Relaxed structures: In3AlAsSb3

One point defect at a time was put into In3AlAsSb3: As-on-Sb antisite (site 1 of 3); In-on-Sb antisite (site 3 of 3). The perfect cell has 32 atoms. Its lattice was held, and the atoms relaxed.

A neutral As-on-Sb antisite (site 1 of 3) in In3AlAsSb3 (P3m1), 32-atom cell, relaxed in r2SCAN:
{"group": "P3m1", "cell": {"a": 8.94, "c": 14.792}, "sites": [["Al", "1a", 0, 0, 0.0164], ["Al", "3d", 0.5002, 0.0005, 0.017], ["As", "1a", 0, 0, 0.308], ["As", "1b", "1/3", "2/3", 0.0595], ["As", "3d", 0.3313, 0.1656, 0.0622], ["In", "1a", 0, 0, 0.4898], ["In", "1b", "1/3", "2/3", 0.24], ["In", "1b", "1/3", "2/3", 0.7663], ["In", "3d", 0.001, 0.5005, 0.5026], ["In", "3d", 0.322, 0.161, 0.2434], ["In", "3d", 0.3314, 0.1657, 0.7618], ["Sb", "1a", 0, 0, 0.8352], ["Sb", "1b", "1/3", "2/3", 0.575], ["Sb", "3d", 0.0001, 0.5, 0.3115], ["Sb", "3d", 0.3289, 0.1645, 0.5698], ["Sb", "3d", 0.5012, 0.0024, 0.8349]]}

A neutral As-on-Sb antisite (site 1 of 3) in In3AlAsSb3 (P3m1), 32-atom cell, relaxed in PBEsol:
{"group": "P3m1", "cell": {"a": 8.901, "c": 14.697}, "sites": [["Al", "1a", 0, 0, 0.0174], ["Al", "3d", 0.5004, 0.0007, 0.018], ["As", "1a", 0, 0, 0.3077], ["As", "1b", "1/3", "2/3", 0.0586], ["As", "3d", 0.3314, 0.1657, 0.0617], ["In", "1a", 0, 0, 0.4895], ["In", "1b", "1/3", "2/3", 0.2395], ["In", "1b", "1/3", "2/3", 0.7669], ["In", "3d", 0.0011, 0.5006, 0.5026], ["In", "3d", 0.3221, 0.1611, 0.2432], ["In", "3d", 0.3313, 0.1656, 0.7618], ["Sb", "1a", 0, 0, 0.8355], ["Sb", "1b", "1/3", "2/3", 0.5753], ["Sb", "3d", 0.0001, 0.5001, 0.3113], ["Sb", "3d", 0.3287, 0.1643, 0.5697], ["Sb", "3d", 0.5014, 0.0027, 0.8351]]}

A neutral In-on-Sb antisite (site 3 of 3) in In3AlAsSb3 (P3m1), 32-atom cell, relaxed in r2SCAN:
{"group": "P3m1", "cell": {"a": 8.94, "c": 14.792}, "sites": [["Al", "1a", 0, 0, 0.0218], ["Al", "3d", 0.5018, 0.0036, 0.0171], ["As", "1b", "1/3", "2/3", 0.0565], ["As", "3d", 0.3363, 0.1681, 0.0623], ["In", "1a", 0, 0, 0.5], ["In", "1a", 0, 0, 0.8456], ["In", "1b", "1/3", "2/3", 0.2357], ["In", "1b", "1/3", "2/3", 0.77], ["In", "3d", 0.0059, 0.503, 0.5007], ["In", "3d", 0.325, 0.1625, 0.7578], ["In", "3d", 0.3363, 0.1681, 0.2415], ["Sb", "1a", 0, 0, 0.3096], ["Sb", "1b", "1/3", "2/3", 0.578], ["Sb", "3d", 0.0037, 0.5019, 0.3111], ["Sb", "3d", 0.3363, 0.1682, 0.569], ["Sb", "3d", 0.503, 0.006, 0.8347]]}

A neutral In-on-Sb antisite (site 3 of 3) in In3AlAsSb3 (P3m1), 32-atom cell, relaxed in PBEsol:
{"group": "P3m1", "cell": {"a": 8.901, "c": 14.697}, "sites": [["Al", "1a", 0, 0, 0.024], ["Al", "3d", 0.5018, 0.0036, 0.0178], ["As", "1b", "1/3", "2/3", 0.0545], ["As", "3d", 0.336, 0.168, 0.0616], ["In", "1a", 0, 0, 0.4995], ["In", "1a", 0, 0, 0.8472], ["In", "1b", "1/3", "2/3", 0.234], ["In", "1b", "1/3", "2/3", 0.7725], ["In", "3d", 0.0073, 0.5036, 0.5007], ["In", "3d", 0.3226, 0.1613, 0.7578], ["In", "3d", 0.3368, 0.1684, 0.2411], ["Sb", "1a", 0, 0, 0.3089], ["Sb", "1b", "1/3", "2/3", 0.5798], ["Sb", "3d", 0.0046, 0.5023, 0.3109], ["Sb", "3d", 0.3365, 0.1682, 0.5686], ["Sb", "3d", 0.504, 0.0079, 0.8346]]}
